Relaxed structures from a DFT study of Zr on B's site in BN (F-43m)

They can include metastable forms and reference structures, such as a clean host or a free molecule. Learned potentials proposed many of the starting structures, and made any amorphous part.

A periodic cell (B63N64Zr, charge -3), relaxed in HSE06:
128
Lattice="-7.2194 0 7.2194 0 7.2194 7.2194 -7.2194 7.2194 0" pbc="T T T"
B -1.805 3.608 1.814
B -3.611 5.415 1.813
B -5.388 7.237 1.869
B -7.2 9.055 1.871
N -2.712 2.702 2.714
N -4.518 4.507 2.714
N -6.314 6.326 2.735
N -8.112 8.124 2.731
B -5.417 1.801 3.616
B -3.616 3.604 3.619
B -9.015 5.421 3.604
B -5.421 5.422 3.624
B -1.803 5.416 3.62
B -7.219 7.218 3.624
B -3.607 7.223 3.616
B -9.016 9.018 3.623
B -7.215 10.832 3.616
N -4.523 2.696 4.524
N -6.318 4.508 4.521
N -2.714 4.506 4.52
N -8.121 6.316 4.52
N -4.513 6.314 4.518
N -9.929 8.12 4.521
N -6.311 8.127 4.52
N -8.124 9.925 4.517
B -9.035 3.628 5.414
B -5.418 3.6 5.427
B -10.809 5.402 5.414
B -7.221 5.413 5.418
B -3.622 5.418 5.429
B -9.024 7.218 5.418
B -5.41 7.222 5.417
B -1.864 7.238 5.398
B -10.836 9.021 5.426
B -7.216 9.028 5.416
B -9.02 10.818 5.428
B -7.2 12.573 5.394
N -6.337 2.7 6.345
N -8.122 4.518 6.323
N -4.518 4.509 6.321
N -9.919 6.316 6.322
N -6.316 6.319 6.321
N -2.731 6.32 6.319
N -11.735 8.102 6.344
N -8.119 8.122 6.321
N -4.513 8.129 6.315
N -9.928 9.922 6.321
N -6.31 9.925 6.315
N -8.118 11.707 6.319
Zr -7.01 0.19 7.057
B -10.825 3.614 7.218
B -7.233 3.611 7.239
B -9.026 5.413 7.229
B -5.408 5.415 7.228
B -10.826 7.205 7.24
B -7.219 7.219 7.224
B -3.617 7.219 7.224
B -9.023 9.029 7.229
B -5.411 9.028 7.223
B -1.864 9.047 7.203
B -10.814 10.844 7.235
B -7.219 10.821 7.225
B -5.396 12.577 7.207
B -9.007 12.652 7.24
B -12.556 9.1 7.311
N -8.124 2.712 8.13
N -9.928 4.511 8.132
N -6.318 4.516 8.129
N -11.727 6.315 8.13
N -8.121 6.316 8.124
N -4.516 6.316 8.125
N -9.921 8.12 8.129
N -6.318 8.12 8.124
N -2.729 8.121 8.119
N -8.122 9.921 8.125
N -4.514 9.924 8.125
N -11.674 9.983 8.14
N -9.937 11.721 8.116
N -6.317 11.707 8.119
N -8.243 13.416 8.237
N -13.29 8.371 8.418
B -7.224 5.411 9.032
B -9.027 7.214 9.032
B -5.411 7.216 9.03
B -10.809 9.037 9.045
B -7.222 9.026 9.029
B -3.619 9.015 9.026
B -12.62 10.848 9.046
B -9.017 10.838 9.024
B -5.425 10.82 9.025
B -10.82 12.64 9.024
B -7.231 12.659 9.006
B -9.004 14.422 9.011
N -8.127 4.513 9.93
N -9.926 6.312 9.931
N -6.317 6.313 9.924
N -8.125 8.121 9.925
N -4.515 8.12 9.931
N -9.916 9.939 9.926
N -6.318 9.922 9.931
N -11.718 11.741 9.925
N -8.113 11.721 9.94
N -9.935 13.545 9.94
N -11.679 8.126 9.975
N -13.532 9.979 9.977
B -7.234 7.205 10.831
B -12.619 9.038 10.845
B -9.033 9.034 10.818
B -10.822 10.835 10.832
B -7.228 10.844 10.82
B -12.622 12.624 10.819
B -10.812 14.429 10.819
N -8.127 6.312 11.731
N -9.963 8.122 11.687
N -6.337 8.098 11.733
N -11.725 9.933 11.733
N -8.131 9.976 11.686
N -13.536 11.694 11.685
N -9.919 11.739 11.724
N -11.679 13.526 11.685
B -10.833 9.035 12.631
B -7.314 9.073 12.586
B -12.623 10.826 12.631
B -12.581 14.347 12.582
N -8.411 8.344 13.321
N -13.313 13.246 13.313
N -9.966 9.979 13.541
N -11.68 11.693 13.541

A periodic cell (B63N64Zr, charge -2, net moment 1 μB), relaxed in HSE06:
128
Lattice="-7.2194 0 7.2194 0 7.2194 7.2194 -7.2194 7.2194 0" pbc="T T T"
B -1.808 3.604 1.805
B -3.616 5.409 1.806
B -5.376 7.249 1.875
B -7.193 9.056 1.874
N -2.712 2.699 2.709
N -4.519 4.505 2.71
N -6.318 6.322 2.722
N -8.115 8.119 2.723
B -3.616 3.601 3.615
B -9.022 5.415 3.608
B -5.421 5.413 3.619
B -1.809 5.409 3.618
B -7.222 7.218 3.619
B -3.612 7.222 3.613
B -9.022 9.014 3.62
B -5.406 9.034 3.628
B -7.218 10.829 3.615
N -4.522 2.694 4.518
N -6.321 4.506 4.516
N -2.715 4.503 4.514
N -8.123 6.313 4.516
N -4.517 6.311 4.513
N -9.93 8.117 4.515
N -6.315 8.122 4.516
N -8.126 9.921 4.514
B -5.42 3.601 5.417
B -7.224 5.41 5.414
B -3.62 5.41 5.418
B -9.026 7.216 5.414
B -5.415 7.218 5.413
B -1.879 7.248 5.374
B -10.833 9.015 5.417
B -7.22 9.022 5.413
B -9.025 10.818 5.418
B -7.192 12.56 5.38
N -6.337 2.696 6.335
N -8.126 4.513 6.318
N -4.519 4.507 6.316
N -9.924 6.312 6.319
N -6.32 6.315 6.318
N -2.726 6.318 6.314
N -11.734 8.102 6.336
N -8.122 8.119 6.318
N -4.518 8.123 6.313
N -9.929 9.919 6.317
N -6.315 9.922 6.313
N -8.121 11.709 6.314
Zr -7.063 0.183 7.088
B -7.231 3.606 7.234
B -9.028 5.409 7.227
B -5.415 5.41 7.226
B -10.829 7.208 7.233
B -7.222 7.216 7.223
B -3.618 7.217 7.223
B -9.027 9.022 7.226
B -5.415 9.023 7.222
B -1.874 9.051 7.194
B -10.817 10.842 7.23
B -7.221 10.821 7.222
B -9.029 12.621 7.246
B -5.39 12.565 7.195
B -12.562 9.085 7.304
N -8.122 2.701 8.121
N -9.93 4.508 8.126
N -6.32 4.511 8.125
N -11.737 6.316 8.123
N -8.124 6.313 8.121
N -4.519 6.313 8.12
N -9.925 8.118 8.126
N -6.321 8.117 8.12
N -2.728 8.117 8.113
N -8.125 9.919 8.122
N -4.517 9.921 8.122
N -11.676 9.979 8.132
N -9.945 11.713 8.117
N -6.32 11.709 8.116
N -8.255 13.388 8.24
N -13.291 8.365 8.408
B -7.226 5.408 9.025
B -3.608 5.414 9.021
B -9.029 7.212 9.025
B -5.416 7.215 9.023
B -10.811 9.033 9.037
B -7.224 9.02 9.023
B -3.619 9.012 9.02
B -12.624 10.847 9.038
B -9.023 10.833 9.021
B -5.424 10.819 9.021
B -7.245 12.628 9.017
B -9.016 14.415 9.011
N -8.128 4.509 9.926
N -9.929 6.309 9.926
N -6.321 6.311 9.922
N -8.128 8.118 9.922
N -4.518 8.117 9.927
N -9.922 9.934 9.923
N -6.321 9.919 9.927
N -11.724 11.737 9.924
N -8.118 11.716 9.941
N -9.941 13.539 9.94
N -11.683 8.123 9.973
N -13.535 9.974 9.975
B -7.231 7.207 10.832
B -9.037 9.031 10.815
B -5.421 9.014 10.835
B -10.827 10.834 10.831
B -7.229 10.842 10.819
B -12.628 12.621 10.818
B -10.817 14.429 10.82
N -8.128 6.312 11.733
N -9.972 8.123 11.682
N -6.338 8.101 11.73
N -11.73 9.93 11.73
N -8.134 9.975 11.679
N -13.537 11.69 11.684
N -9.925 11.735 11.723
N -11.688 13.525 11.686
B -10.843 9.033 12.626
B -7.306 9.073 12.566
B -12.627 10.82 12.626
B -9.039 10.846 12.626
B -10.815 12.62 12.628
B -12.591 14.356 12.583
N -8.41 8.347 13.302
N -13.329 13.254 13.321
N -9.973 9.975 13.536
N -11.686 11.691 13.537
B -10.831 10.83 14.437

A periodic cell (B63N64Zr, charge -1), relaxed in HSE06:
128
Lattice="-7.2194 0 7.2194 0 7.2194 7.2194 -7.2194 7.2194 0" pbc="T T T"
B -1.807 3.591 1.807
B -3.61 5.407 1.804
B -7.185 9.065 1.904
N -2.709 2.692 2.705
N -4.513 4.503 2.705
N -6.314 6.321 2.709
N -8.112 8.113 2.736
B -3.61 3.597 3.609
B -5.415 5.407 3.61
B -1.807 5.406 3.607
B -7.219 7.213 3.621
B -3.61 7.216 3.61
B -9.024 9.011 3.622
B -5.403 9.032 3.634
B -7.216 10.836 3.625
N -4.512 2.693 4.508
N -6.315 4.503 4.512
N -2.709 4.502 4.508
N -8.12 6.309 4.517
N -4.515 6.307 4.511
N -9.924 8.115 4.514
N -6.312 8.118 4.519
N -8.123 9.921 4.516
B -5.412 3.592 5.412
B -7.22 5.405 5.415
B -3.612 5.406 5.413
B -9.024 7.213 5.415
B -5.415 7.212 5.415
B -10.818 9.012 5.415
B -7.219 9.02 5.417
B -3.632 9.031 5.404
B -9.023 10.82 5.418
B -5.414 10.829 5.414
B -7.195 12.588 5.404
N -6.325 2.681 6.324
N -8.123 4.501 6.315
N -4.516 4.503 6.312
N -9.921 6.309 6.318
N -6.319 6.308 6.316
N -2.714 6.318 6.309
N -11.704 8.114 6.324
N -8.12 8.116 6.317
N -4.52 8.117 6.31
N -9.922 9.921 6.315
N -6.316 9.922 6.314
N -8.123 11.71 6.315
Zr -7.21 0.299 7.23
B -7.221 3.59 7.22
B -9.024 5.405 7.221
B -5.415 5.404 7.219
B -10.819 7.213 7.22
B -7.22 7.212 7.219
B -3.621 7.21 7.218
B -9.023 9.021 7.221
B -5.418 9.02 7.218
B -1.899 9.061 7.182
B -10.815 10.837 7.223
B -7.22 10.823 7.218
B -3.625 10.836 7.215
B -9.035 12.59 7.244
B -5.409 12.59 7.193
B -12.534 9.07 7.257
N -8.114 2.679 8.113
N -9.926 4.502 8.122
N -6.317 4.5 8.12
N -11.727 6.319 8.123
N -8.122 6.308 8.119
N -4.52 6.308 8.117
N -9.92 8.119 8.125
N -6.32 8.115 8.118
N -2.737 8.113 8.108
N -8.124 9.922 8.121
N -4.518 9.92 8.119
N -11.673 9.974 8.128
N -9.952 11.711 8.119
N -6.319 11.711 8.119
N -8.259 13.338 8.251
N -13.249 8.371 8.403
B -7.221 5.404 9.024
B -9.025 7.212 9.024
B -5.416 7.212 9.024
B -10.805 9.033 9.037
B -7.222 9.02 9.022
B -3.622 9.01 9.023
B -12.62 10.843 9.038
B -9.025 10.83 9.024
B -5.42 10.82 9.021
B -10.832 12.634 9.029
B -7.246 12.592 9.031
B -9.015 14.404 9.014
B -12.559 7.245 9.098
N -8.125 4.502 9.922
N -9.926 6.307 9.922
N -6.321 6.308 9.919
N -8.128 8.118 9.918
N -4.517 8.115 9.921
N -9.923 9.934 9.924
N -6.318 9.921 9.919
N -11.729 11.736 9.929
N -8.12 11.711 9.948
N -9.95 13.538 9.948
N -11.679 8.123 9.977
N -13.532 9.972 9.982
B -7.223 7.21 10.819
B -9.036 9.032 10.808
B -5.417 9.011 10.818
B -10.829 10.836 10.831
B -7.224 10.838 10.814
B -12.631 12.633 10.828
B -9.028 12.634 10.831
B -10.829 14.43 10.829
N -8.129 6.315 11.721
N -9.977 8.122 11.679
N -6.329 8.113 11.703
N -11.733 9.933 11.733
N -8.128 9.972 11.674
N -13.538 11.709 11.705
N -9.929 11.736 11.728
N -11.71 13.537 11.708
B -7.26 9.065 12.539
B -9.095 7.243 12.561
B -9.037 10.842 12.621
B -10.829 12.633 12.631
B -12.644 14.4 12.641
N -8.395 8.356 13.257
N -13.408 13.337 13.399
N -9.98 9.97 13.531
N -11.708 11.71 13.537

A periodic cell (B63N64Zr, charge +1), relaxed in DD-RSH-CAM:
128
Lattice="-7.2194 0 7.2194 0 7.2194 7.2194 -7.2194 7.2194 0" pbc="T T T"
B -3.61 3.609 0
Zr -7.218 7.22 0.035
B -3.616 1.808 1.809
B -5.411 3.603 1.809
B -1.81 3.614 1.809
B -3.605 5.41 1.809
N -2.708 2.706 2.704
N -4.513 4.511 2.704
N -6.323 6.321 2.704
N -8.117 8.115 2.704
B -3.612 -0.001 3.611
B -5.411 1.808 3.603
B -1.81 1.808 3.614
B -3.61 3.609 3.609
B -0.001 3.611 3.611
B -9.031 5.408 3.628
B -5.41 5.409 3.614
B -1.81 5.409 3.603
B -7.22 7.218 3.619
B -3.609 7.218 3.611
B -5.409 9.029 3.627
N -4.512 2.707 4.508
N -6.316 4.512 4.51
N -2.708 4.51 4.508
N -8.122 6.316 4.512
N -4.514 6.314 4.51
N -9.926 8.123 4.51
N -6.317 8.121 4.512
N -8.124 9.924 4.51
B -3.604 1.809 5.409
B -9.028 3.623 5.41
B -5.41 3.614 5.409
B -1.81 3.603 5.409
B -10.815 5.41 5.41
B -7.218 5.415 5.416
B -3.616 5.408 5.409
B -9.023 7.221 5.416
B -5.417 7.216 5.416
B -7.222 9.021 5.416
B -3.625 9.027 5.41
B -5.411 10.814 5.41
N -6.319 2.709 6.318
N -8.122 4.514 6.314
N -4.514 4.512 6.312
N -9.925 6.316 6.314
N -6.318 6.316 6.315
N -2.711 6.318 6.317
N -11.728 8.119 6.317
N -8.122 8.12 6.315
N -4.515 8.121 6.314
N -9.926 9.925 6.312
N -6.318 9.923 6.314
N -8.12 11.728 6.318
B -7.218 3.619 7.218
B -3.61 3.609 7.219
B -9.023 5.416 7.221
B -5.417 5.415 7.217
B -10.819 7.22 7.218
B -7.22 7.218 7.219
B -3.62 7.216 7.218
B -9.023 9.022 7.217
B -5.417 9.021 7.221
B -12.569 9.088 7.241
B -7.222 10.818 7.218
B -9.091 12.567 7.241
N -8.117 2.708 8.115
N -9.926 4.512 8.121
N -6.316 4.514 8.12
N -11.73 6.321 8.115
N -8.122 6.316 8.119
N -4.515 6.315 8.12
N -9.925 8.122 8.12
N -6.318 8.12 8.119
N -2.71 8.116 8.115
N -8.123 9.923 8.12
N -4.513 9.925 8.121
N -11.696 9.962 8.123
N -9.963 11.694 8.123
N -6.323 11.729 8.116
N -13.332 8.324 8.315
N -8.328 13.33 8.315
B -5.409 3.626 9.03
B -7.222 5.415 9.022
B -3.628 5.407 9.03
B -9.023 7.217 9.022
B -5.417 7.22 9.022
B -10.812 9.03 9.03
B -7.218 9.021 9.022
B -9.031 10.811 9.03
B -12.566 7.245 9.088
B -14.412 9.091 9.088
B -7.247 12.565 9.088
B -9.092 14.411 9.088
N -8.124 4.512 9.923
N -9.927 6.314 9.923
N -6.317 6.316 9.921
N -8.123 8.121 9.922
N -4.513 8.123 9.923
N -9.926 9.925 9.926
N -6.315 9.925 9.923
N -11.733 11.731 9.926
N -11.696 8.123 9.961
N -13.535 9.962 9.961
N -8.125 11.695 9.96
N -9.963 13.532 9.961
B -5.411 5.41 10.815
B -7.22 7.218 10.818
B -9.029 9.028 10.815
B -10.83 10.828 10.831
B -7.22 10.827 10.83
N -8.121 6.318 11.723
N -9.958 8.122 11.698
N -6.319 8.119 11.723
N -11.732 9.926 11.732
N -8.123 9.957 11.698
N -13.536 11.699 11.698
N -9.928 11.73 11.732
N -11.701 13.535 11.698
B -9.083 7.24 12.572
B -7.242 9.081 12.572
B -14.417 12.575 12.572
B -12.576 14.417 12.572
N -8.304 8.301 13.343
N -13.355 13.355 13.343
N -9.958 9.957 13.533
N -11.701 11.7 13.534
B -9.085 9.083 14.412
B -12.575 12.573 14.412

A periodic cell (B63N64Zr, net moment 1 μB), relaxed in DD-RSH-CAM:
128
Lattice="-7.2194 0 7.2194 0 7.2194 7.2194 -7.2194 7.2194 0" pbc="T T T"
B -1.807 3.602 1.807
B -3.608 5.409 1.806
N -2.707 2.699 2.704
N -4.513 4.507 2.704
N -6.317 6.32 2.707
N -8.112 8.111 2.712
B -3.611 3.604 3.609
B -9.029 5.409 3.62
B -5.414 5.408 3.611
B -1.807 5.408 3.606
B -7.217 7.214 3.616
B -3.609 7.218 3.611
B -9.025 9.019 3.614
B -5.404 9.03 3.632
B -7.217 10.834 3.619
N -4.513 2.7 4.51
N -6.316 4.507 4.511
N -2.708 4.506 4.509
N -8.121 6.312 4.514
N -4.514 6.31 4.511
N -9.925 8.119 4.511
N -6.315 8.119 4.515
N -8.123 9.922 4.512
B -5.412 3.603 5.412
B -10.821 5.41 5.411
B -7.218 5.41 5.415
B -3.613 5.408 5.412
B -9.023 7.217 5.416
B -5.416 7.213 5.415
B -10.825 9.02 5.414
B -7.22 9.021 5.416
B -3.63 9.029 5.405
B -9.024 10.823 5.415
B -5.413 10.822 5.413
N -6.325 2.692 6.323
N -8.122 4.508 6.315
N -4.515 4.507 6.312
N -9.923 6.313 6.316
N -6.318 6.312 6.316
N -2.712 6.318 6.313
N -11.724 8.114 6.323
N -8.121 8.118 6.316
N -4.517 8.119 6.312
N -9.925 9.922 6.314
N -6.317 9.922 6.314
N -8.12 11.721 6.317
Zr -7.222 0.16 7.244
B -7.218 3.603 7.219
B -9.023 5.41 7.221
B -5.416 5.41 7.217
B -10.823 7.215 7.222
B -7.22 7.216 7.219
B -3.617 7.212 7.215
B -9.023 9.022 7.219
B -5.417 9.021 7.219
B -10.822 10.833 7.223
B -7.221 10.823 7.219
B -3.618 10.833 7.216
B -9.058 12.583 7.248
B -12.554 9.08 7.262
N -8.113 2.691 8.111
N -9.925 4.506 8.121
N -6.317 4.508 8.12
N -11.728 6.32 8.12
N -8.121 6.312 8.119
N -4.517 6.312 8.118
N -9.922 8.12 8.122
N -6.319 8.118 8.118
N -2.715 8.112 8.11
N -8.123 9.922 8.12
N -4.515 9.922 8.12
N -11.684 9.97 8.126
N -9.958 11.701 8.121
N -6.322 11.721 8.116
N -8.302 13.338 8.293
N -13.278 8.345 8.371
B -7.221 5.41 9.023
B -3.62 5.409 9.029
B -9.024 7.214 9.023
B -5.417 7.216 9.022
B -10.808 9.031 9.035
B -7.22 9.021 9.022
B -3.615 9.019 9.024
B -12.624 10.846 9.035
B -9.028 10.821 9.027
B -5.417 10.823 9.022
B -12.558 7.249 9.097
B -14.393 9.081 9.105
B -7.252 12.582 9.055
B -9.067 14.388 9.064
N -8.124 4.506 9.922
N -9.926 6.31 9.923
N -6.319 6.312 9.921
N -8.125 8.12 9.92
N -4.514 8.119 9.922
N -9.925 9.93 9.924
N -6.317 9.922 9.922
N -11.731 11.733 9.927
N -11.683 8.123 9.973
N -13.532 9.969 9.973
N -8.122 11.702 9.955
N -9.961 13.533 9.959
B -5.411 5.41 10.821
B -7.223 7.214 10.822
B -9.034 9.03 10.81
B -5.415 9.019 10.824
B -10.829 10.831 10.83
B -7.224 10.832 10.822
B -10.831 14.433 10.83
N -8.125 6.317 11.722
N -9.972 8.122 11.684
N -6.325 8.114 11.72
N -11.733 9.93 11.733
N -8.127 9.967 11.685
N -13.537 11.704 11.702
N -9.928 11.733 11.73
N -11.702 13.534 11.699
B -9.093 7.246 12.562
B -7.263 9.074 12.557
B -9.033 10.844 12.625
B -14.41 12.587 12.603
B -12.599 14.392 12.595
N -8.363 8.329 13.286
N -13.373 13.351 13.363
N -9.972 9.966 13.53
N -11.704 11.704 13.535
B -9.101 9.075 14.391
B -12.606 12.587 14.406

A periodic cell (B63N64Zr, charge -1, net moment 2 μB), relaxed in DD-RSH-CAM:
128
Lattice="-7.2194 0 7.2194 0 7.2194 7.2194 -7.2194 7.2194 0" pbc="T T T"
B -1.808 3.603 1.808
B -3.616 5.411 1.808
B -5.378 7.253 1.877
B -7.185 9.06 1.878
N -2.712 2.7 2.709
N -4.518 4.507 2.709
N -6.319 6.321 2.721
N -8.116 8.118 2.721
B -3.615 3.604 3.614
B -5.421 5.414 3.616
B -1.808 5.411 3.616
B -7.221 7.217 3.615
B -3.612 7.223 3.611
B -9.024 9.016 3.616
B -5.407 9.031 3.624
B -7.215 10.827 3.611
N -4.52 2.698 4.518
N -6.32 4.508 4.515
N -2.713 4.506 4.515
N -8.124 6.314 4.516
N -4.516 6.313 4.514
N -9.929 8.118 4.515
N -6.316 8.122 4.516
N -8.125 9.922 4.514
B -5.42 3.604 5.42
B -7.222 5.412 5.417
B -3.617 5.414 5.421
B -9.026 7.216 5.417
B -5.416 7.217 5.416
B -1.879 7.253 5.376
B -10.832 9.018 5.42
B -7.221 9.022 5.415
B -3.625 9.031 5.407
B -9.024 10.821 5.421
B -5.408 10.815 5.408
B -7.185 12.559 5.378
N -6.335 2.7 6.333
N -8.126 4.513 6.318
N -4.518 4.509 6.317
N -9.925 6.312 6.318
N -6.32 6.315 6.318
N -2.723 6.32 6.317
N -11.735 8.104 6.333
N -8.123 8.118 6.318
N -4.519 8.122 6.314
N -9.929 9.921 6.317
N -6.316 9.92 6.314
N -8.118 11.715 6.317
Zr -7.078 0.147 7.088
B -7.227 3.607 7.228
B -9.028 5.411 7.224
B -5.416 5.412 7.222
B -10.831 7.211 7.228
B -7.222 7.216 7.221
B -3.616 7.217 7.22
B -9.027 9.021 7.222
B -5.416 9.022 7.221
B -1.88 9.06 7.183
B -10.819 10.839 7.229
B -7.221 10.822 7.221
B -9.033 12.624 7.25
B -5.38 12.559 7.183
B -12.575 9.08 7.297
N -8.121 2.7 8.119
N -9.93 4.509 8.125
N -6.32 4.513 8.124
N -11.738 6.317 8.119
N -8.124 6.314 8.122
N -4.519 6.314 8.121
N -9.926 8.118 8.125
N -6.321 8.117 8.121
N -2.724 8.118 8.114
N -8.124 9.92 8.122
N -4.516 9.922 8.123
N -11.683 9.975 8.13
N -9.947 11.711 8.117
N -6.32 11.714 8.114
N -8.264 13.39 8.26
N -13.307 8.35 8.396
B -7.224 5.41 9.027
B -9.028 7.214 9.027
B -5.417 7.216 9.026
B -10.812 9.031 9.038
B -7.223 9.021 9.026
B -3.616 9.015 9.023
B -12.627 10.845 9.038
B -9.025 10.83 9.024
B -5.423 10.822 9.023
B -10.828 12.633 9.024
B -7.251 12.624 9.032
B -9.031 14.406 9.031
N -8.128 4.509 9.927
N -9.929 6.311 9.926
N -6.32 6.312 9.924
N -8.127 8.118 9.924
N -4.517 8.118 9.927
N -9.924 9.932 9.922
N -6.32 9.921 9.928
N -11.726 11.734 9.922
N -8.12 11.711 9.944
N -9.946 13.538 9.943
N -11.686 8.122 9.97
N -13.536 9.972 9.971
B -7.228 7.21 10.832
B -9.038 9.031 10.812
B -5.421 9.017 10.833
B -10.827 10.831 10.827
B -7.229 10.84 10.818
B -12.627 12.62 10.813
B -9.024 12.633 10.827
B -10.818 14.429 10.818
N -8.123 6.316 11.735
N -9.972 8.123 11.683
N -6.335 8.104 11.734
N -11.731 9.928 11.729
N -8.133 9.974 11.682
N -13.535 11.686 11.684
N -9.925 11.733 11.723
N -11.685 13.526 11.683
B -7.3 9.08 12.576
B -9.038 10.846 12.628
B -10.813 12.62 12.628
B -12.579 14.359 12.58
N -8.4 8.347 13.306
N -13.314 13.259 13.31
N -9.973 9.972 13.534
N -11.686 11.686 13.534
B -10.831 10.828 14.433

A periodic cell (B63N64Zr, charge -3), relaxed in DD-RSH-CAM:
128
Lattice="-7.2194 0 7.2194 0 7.2194 7.2194 -7.2194 7.2194 0" pbc="T T T"
B -1.805 3.608 1.813
B -3.611 5.415 1.813
B -5.387 7.239 1.87
B -7.198 9.056 1.871
N -2.711 2.702 2.714
N -4.518 4.508 2.714
N -6.314 6.327 2.734
N -8.111 8.124 2.73
B -5.416 1.802 3.615
B -3.616 3.604 3.619
B -9.015 5.421 3.605
B -5.421 5.422 3.624
B -1.803 5.416 3.619
B -7.219 7.218 3.624
B -9.015 9.018 3.623
N -4.522 2.697 4.524
N -6.318 4.508 4.52
N -2.714 4.506 4.519
N -8.122 6.316 4.52
N -4.513 6.315 4.517
N -9.928 8.12 4.52
N -6.311 8.127 4.521
N -8.123 9.925 4.517
B -9.035 3.628 5.414
B -5.417 3.601 5.426
B -10.809 5.402 5.414
B -7.221 5.413 5.418
B -3.621 5.418 5.429
B -9.024 7.218 5.418
B -5.41 7.222 5.417
B -1.864 7.241 5.398
B -10.835 9.022 5.426
B -7.217 9.028 5.416
B -9.02 10.819 5.428
B -7.199 12.572 5.393
N -6.337 2.7 6.345
N -8.122 4.518 6.323
N -4.517 4.509 6.321
N -9.919 6.316 6.322
N -6.316 6.319 6.321
N -2.73 6.321 6.32
N -11.735 8.102 6.344
N -8.119 8.122 6.321
N -4.513 8.128 6.316
N -9.927 9.922 6.321
N -6.31 9.925 6.315
N -8.118 11.708 6.319
Zr -7.011 0.187 7.058
B -10.825 3.614 7.217
B -7.233 3.611 7.239
B -9.025 5.413 7.229
B -5.408 5.415 7.228
B -10.826 7.206 7.24
B -7.219 7.219 7.224
B -3.617 7.219 7.224
B -9.023 9.029 7.229
B -5.411 9.028 7.223
B -1.864 9.047 7.201
B -10.814 10.843 7.237
B -7.219 10.821 7.225
B -5.395 12.576 7.205
B -9.008 12.651 7.242
B -12.555 9.101 7.312
N -8.124 2.712 8.129
N -9.928 4.511 8.131
N -6.318 4.516 8.129
N -11.728 6.316 8.129
N -8.121 6.316 8.124
N -4.516 6.316 8.125
N -9.921 8.12 8.129
N -6.318 8.119 8.124
N -2.729 8.121 8.119
N -8.122 9.921 8.125
N -4.514 9.924 8.125
N -11.674 9.983 8.14
N -9.938 11.721 8.117
N -6.317 11.707 8.118
N -8.244 13.415 8.237
N -13.291 8.37 8.417
B -7.224 5.411 9.032
B -9.027 7.215 9.032
B -5.411 7.216 9.03
B -10.809 9.037 9.046
B -7.222 9.026 9.03
B -3.618 9.014 9.025
B -12.619 10.848 9.046
B -9.018 10.838 9.025
B -5.425 10.82 9.025
B -10.821 12.639 9.024
B -7.234 12.658 9.007
B -9.005 14.42 9.012
N -8.126 4.513 9.93
N -9.926 6.313 9.931
N -6.317 6.314 9.924
N -8.124 8.121 9.925
N -4.515 8.121 9.931
N -9.917 9.939 9.926
N -6.318 9.922 9.931
N -11.719 11.74 9.925
N -8.114 11.721 9.94
N -9.936 13.545 9.94
N -11.68 8.126 9.975
N -13.533 9.979 9.977
B -10.826 7.225 10.836
B -7.233 7.205 10.831
B -12.619 9.038 10.846
B -9.033 9.034 10.818
B -14.433 10.832 10.836
B -10.823 10.835 10.833
B -7.23 10.844 10.82
B -12.622 12.624 10.818
B -10.813 14.428 10.82
N -8.126 6.313 11.731
N -9.964 8.122 11.687
N -6.337 8.098 11.734
N -11.725 9.933 11.733
N -8.131 9.976 11.686
N -13.537 11.693 11.685
N -9.919 11.738 11.725
N -11.679 13.526 11.685
B -10.834 9.034 12.631
B -7.316 9.074 12.586
B -12.623 10.825 12.631
B -12.579 14.345 12.58
N -8.409 8.343 13.323
N -13.313 13.247 13.313
N -9.966 9.979 13.541
N -11.68 11.693 13.542
